Relaxed structures: YPd7Si2

One point defect at a time was put into YPd7Si2: Si vacancy; O interstitial; H interstitial. The perfect cell has 30 atoms. Its lattice was held, and the atoms relaxed.

YPd7Si2 (I4/mmm), relaxed in r2SCAN+D3(BJ)-ATM:
{"group": "I4/mmm", "cell": {"a": 3.991, "c": 19.952}, "sites": [["Pd", "2b", 0, 0, 0.5], ["Pd", "4d", 0, 0.5, 0.25], ["Pd", "8g", 0, 0.5, 0.1079], ["Si", "4e", 0, 0, 0.3244], ["Y", "2a", 0, 0, 0]]}

A neutral Si vacancy in YPd7Si2 (I4/mmm), 30-atom cell, relaxed in r2SCAN:
{"group": "Fmm2", "cell": {"a": 5.662, "b": 16.986, "c": 20.02}, "sites": [["Pd", "4a", 0, 0, 0.4991], ["Pd", "8b", 0.25, 0.25, 0.1094], ["Pd", "8b", 0.25, 0.25, 0.2512], ["Pd", "8b", 0.25, 0.25, 0.391], ["Pd", "8c", 0, 0.1679, 0], ["Pd", "16e", 0.2434, 0.0814, 0.3908], ["Pd", "16e", 0.2494, 0.0828, 0.108], ["Pd", "16e", 0.25, 0.083, 0.2501], ["Si", "4a", 0, 0, 0.6784], ["Si", "8c", 0, 0.1627, 0.8251], ["Si", "8c", 0, 0.1653, 0.178], ["Y", "4a", 0, 0, 0.996], ["Y", "8c", 0, 0.1657, 0.4986]]}

A neutral Si vacancy in YPd7Si2 (I4/mmm), 30-atom cell, relaxed in PBEsol:
{"group": "Fmm2", "cell": {"a": 5.63, "b": 16.891, "c": 19.826}, "sites": [["Pd", "4a", 0, 0, 0.4992], ["Pd", "8b", 0.25, 0.25, 0.1086], ["Pd", "8b", 0.25, 0.25, 0.2511], ["Pd", "8b", 0.25, 0.25, 0.3915], ["Pd", "8c", 0, 0.1678, 0.9998], ["Pd", "16e", 0.2429, 0.0812, 0.3912], ["Pd", "16e", 0.2489, 0.0826, 0.2505], ["Pd", "16e", 0.2496, 0.0828, 0.1074], ["Si", "4a", 0, 0, 0.6784], ["Si", "8c", 0, 0.1626, 0.8252], ["Si", "8c", 0, 0.1652, 0.1778], ["Y", "4a", 0, 0, 0.9962], ["Y", "8c", 0, 0.1657, 0.4985]]}

A neutral Si vacancy in YPd7Si2 (I4/mmm), 30-atom cell, relaxed in r2SCAN+D3(BJ)-ATM:
{"group": "Fmm2", "cell": {"a": 5.645, "b": 16.934, "c": 19.952}, "sites": [["Pd", "4a", 0, 0, 0.4992], ["Pd", "8b", 0.25, 0.25, 0.1093], ["Pd", "8b", 0.25, 0.25, 0.2512], ["Pd", "8b", 0.25, 0.25, 0.3911], ["Pd", "8c", 0, 0.1679, 0.9999], ["Pd", "16e", 0.2432, 0.0813, 0.3907], ["Pd", "16e", 0.2494, 0.0828, 0.1079], ["Pd", "16e", 0.2495, 0.0828, 0.2503], ["Si", "4a", 0, 0, 0.6785], ["Si", "8c", 0, 0.1627, 0.8251], ["Si", "8c", 0, 0.1653, 0.178], ["Y", "4a", 0, 0, 0.9961], ["Y", "8c", 0, 0.1657, 0.4985]]}

A neutral O interstitial in YPd7Si2 (I4/mmm), 30-atom cell, relaxed in r2SCAN:
31
Lattice="4.0036 4.0036 0 4.0036 -8.0073 0 2.0018 2.0018 -10.0098" pbc="T T T"
Pd 3.977 -1.956 -7.95
Pd 5.987 4.042 -7.95
Pd 5.987 -3.963 -7.889
Pd 7.983 -1.956 -7.889
Pd 5.98 0.051 -7.904
Pd 3.99 2.041 -7.904
Si 4 -3.959 -6.576
Si 7.987 -3.943 -6.576
Si 3.967 0.028 -6.566
Pd 4.083 -2.073 -5.179
Pd 1.866 0.144 -5.179
Pd 5.97 0.003 -5.094
Pd 3.942 2.031 -5.094
Pd 6.051 -3.978 -5.049
Pd 7.969 -1.892 -5.049
Si 5.958 -5.94 -3.571
Si 6.006 -1.985 -3.571
O 2.891 -1.048 -3.598
Si 5.735 1.796 -3.563
Pd 3.967 -5.931 -2.194
Pd 6.015 -3.976 -2.194
Pd 6.006 -0.003 -2.163
Pd 3.936 2.067 -2.163
Pd 4.104 -2.055 -2.054
Pd 1.884 0.165 -2.054
Pd 1.971 -1.968 -0.052
Y 3.974 0.035 -0.058
Pd 5.978 -5.944 -0.01
Y 3.999 -3.971 -0.009
Y 7.975 -3.944 -0.009
Pd 6.002 -1.965 -0.01

A neutral O interstitial in YPd7Si2 (I4/mmm), 30-atom cell, relaxed in PBEsol:
31
Lattice="3.9813 3.9813 0 3.9813 -7.9627 0 1.9907 1.9907 -9.9131" pbc="T T T"
Pd 3.95 -1.949 -7.882
Pd 5.95 4.014 -7.882
Pd 5.947 -3.947 -7.826
Pd 7.933 -1.952 -7.826
Pd 5.941 0.046 -7.839
Pd 3.963 2.024 -7.839
Si 3.97 -3.946 -6.515
Si 7.934 -3.928 -6.515
Si 3.943 0.026 -6.497
Pd 4.054 -2.061 -5.121
Pd 1.856 0.136 -5.121
Pd 6.006 -3.962 -5.002
Pd 7.918 -1.892 -5.002
Pd 5.938 0.012 -5.038
Pd 3.929 2.021 -5.038
O 2.943 -0.974 -3.564
Si 5.927 -5.912 -3.533
Si 5.968 -1.972 -3.533
Si 5.747 1.83 -3.52
Pd 3.943 -5.899 -2.16
Pd 5.981 -3.955 -2.16
Pd 5.969 0.003 -2.137
Pd 3.92 2.052 -2.137
Pd 4.07 -2.05 -2.035
Pd 1.867 0.153 -2.035
Pd 1.959 -1.958 -0.053
Y 3.95 0.033 -0.059
Pd 5.94 -5.916 -0.013
Y 3.97 -3.954 -0.01
Y 7.925 -3.928 -0.01
Pd 5.963 -1.959 -0.013

A neutral O interstitial in YPd7Si2 (I4/mmm), 30-atom cell, relaxed in r2SCAN+D3(BJ)-ATM:
31
Lattice="3.9913 3.9913 0 3.9913 -7.9826 0 1.9956 1.9956 -9.9761" pbc="T T T"
Pd 5.966 -3.953 -7.864
Pd 3.964 -1.951 -7.925
Pd 7.957 -1.952 -7.864
Pd 5.96 0.049 -7.879
Pd 3.976 2.033 -7.879
Pd 5.967 4.028 -7.925
Si 3.986 -3.949 -6.554
Si 7.96 -3.932 -6.554
Si 3.954 0.027 -6.542
Pd 4.07 -2.067 -5.161
Pd 1.86 0.143 -5.161
Pd 5.952 0.006 -5.075
Pd 3.933 2.025 -5.075
Pd 6.03 -3.967 -5.032
Pd 7.942 -1.888 -5.032
Si 5.94 -5.923 -3.559
Si 5.986 -1.978 -3.559
O 2.898 -1.029 -3.587
Si 5.73 1.803 -3.552
Pd 3.954 -5.913 -2.184
Pd 5.997 -3.965 -2.184
Pd 5.986 -0.001 -2.156
Pd 3.926 2.059 -2.156
Pd 4.089 -2.051 -2.046
Pd 1.876 0.162 -2.046
Pd 1.965 -1.962 -0.053
Y 3.962 0.035 -0.059
Pd 5.958 -5.927 -0.01
Y 3.985 -3.96 -0.009
Y 7.949 -3.933 -0.009
Pd 5.983 -1.96 -0.01

A neutral H interstitial in YPd7Si2 (I4/mmm), 30-atom cell, relaxed in r2SCAN:
{"group": "Fmm2", "cell": {"a": 5.662, "b": 16.986, "c": 20.02}, "sites": [["H", "4a", 0, 0, 0.1129], ["Pd", "4a", 0, 0, 0.5016], ["Pd", "8b", 0.25, 0.25, 0.1103], ["Pd", "8b", 0.25, 0.25, 0.2527], ["Pd", "8b", 0.25, 0.25, 0.3945], ["Pd", "8c", 0, 0.1669, 0.0022], ["Pd", "16e", 0.2486, 0.0837, 0.3939], ["Pd", "16e", 0.2493, 0.0828, 0.1102], ["Pd", "16e", 0.2498, 0.0838, 0.7527], ["Si", "4a", 0, 0, 0.3258], ["Si", "4a", 0, 0, 0.6795], ["Si", "8c", 0, 0.167, 0.8269], ["Si", "8c", 0, 0.1675, 0.1786], ["Y", "4a", 0, 0, 0.9978], ["Y", "8c", 0, 0.1669, 0.5019]]}

A neutral H interstitial in YPd7Si2 (I4/mmm), 30-atom cell, relaxed in PBEsol:
{"group": "Fmm2", "cell": {"a": 5.63, "b": 16.891, "c": 19.826}, "sites": [["H", "4a", 0, 0, 0.1142], ["Pd", "4a", 0, 0, 0.5016], ["Pd", "8b", 0.25, 0.25, 0.1095], ["Pd", "8b", 0.25, 0.25, 0.2526], ["Pd", "8b", 0.25, 0.25, 0.395], ["Pd", "8c", 0, 0.1669, 0.0021], ["Pd", "16e", 0.2487, 0.0837, 0.3944], ["Pd", "16e", 0.2495, 0.0828, 0.1095], ["Pd", "16e", 0.2498, 0.0838, 0.7527], ["Si", "4a", 0, 0, 0.326], ["Si", "4a", 0, 0, 0.6794], ["Si", "8c", 0, 0.167, 0.8269], ["Si", "8c", 0, 0.1675, 0.1784], ["Y", "4a", 0, 0, 0.998], ["Y", "8c", 0, 0.1669, 0.5017]]}

A neutral H interstitial in YPd7Si2 (I4/mmm), 30-atom cell, relaxed in r2SCAN+D3(BJ)-ATM:
{"group": "Fmm2", "cell": {"a": 5.645, "b": 16.934, "c": 19.952}, "sites": [["H", "4a", 0, 0, 0.1131], ["Pd", "4a", 0, 0, 0.5016], ["Pd", "8b", 0.25, 0.25, 0.1101], ["Pd", "8b", 0.25, 0.25, 0.2527], ["Pd", "8b", 0.25, 0.25, 0.3946], ["Pd", "8c", 0, 0.1669, 0.0022], ["Pd", "16e", 0.2486, 0.0837, 0.394], ["Pd", "16e", 0.2495, 0.0828, 0.1101], ["Pd", "16e", 0.2498, 0.0838, 0.7527], ["Si", "4a", 0, 0, 0.3257], ["Si", "4a", 0, 0, 0.6795], ["Si", "8c", 0, 0.167, 0.8268], ["Si", "8c", 0, 0.1675, 0.1786], ["Y", "4a", 0, 0, 0.9979], ["Y", "8c", 0, 0.1669, 0.5019]]}
